Relaxed structures: Sc6MnZnN2

In Sc6MnZnN2, every Mn atom was replaced by Mg or Hg. Each began in the structure of Sc6MnZnN2, and the atoms and the lattice relaxed within its symmetry.

Sc6MnZnN2 (R32), spin-polarized, relaxed in r2SCAN (VASP):
{"group": "R32", "cell": {"a": 6.237, "c": 15.353}, "sites": [["Mn", "3b", 0, 0, 0.5], ["N", "6c", 0, 0, 0.2501], ["Sc", "9d", 0, 0.5411, 0], ["Sc", "9e", 0, 0.4627, 0.5], ["Zn", "3a", 0, 0, 0]]}

Sc6MgZnN2 (R32), relaxed in PBEsol (Quantum ESPRESSO):
{"group": "R32", "cell": {"a": 6.225, "c": 15.303}, "sites": [["Mg", "3a", 0, 0, 0], ["N", "6c", 0, 0, 0.25], ["Sc", "9d", 0, 0.4777, 0], ["Sc", "9e", 0, 0.5318, 0.5], ["Zn", "3b", 0, 0, 0.5]]}

Sc6ZnHgN2 (R32), relaxed in PBEsol (Quantum ESPRESSO):
{"group": "R32", "cell": {"a": 6.173, "c": 15.14}, "sites": [["Hg", "3a", 0, 0, 0], ["N", "6c", 0, 0, 0.25], ["Sc", "9d", 0, 0.4665, 0], ["Sc", "9e", 0, 0.5384, 0.5], ["Zn", "3b", 0, 0, 0.5]]}
